Relaxed structures: In2CuSn

In In2CuSn, every In atom was replaced by Al, Ga, Au or Bi. Each began in the structure of In2CuSn, and the atoms and the lattice relaxed within its symmetry.

Bi2CuSn (Pm), held on the lattice of In2CuSn, relaxed in PBEsol (VASP):
{"group": "Pm", "cell": {"a": 3.165, "b": 3.166, "c": 8.603, "beta": 90.02}, "sites": [["Bi", "1a", 0, 0, 0.0498], ["Bi", "1b", 0.5, 0.5, 0.7394], ["Cu", "1b", 0.5, 0.5, 0.2624], ["Sn", "1a", 0, 0, 0.4484]]}
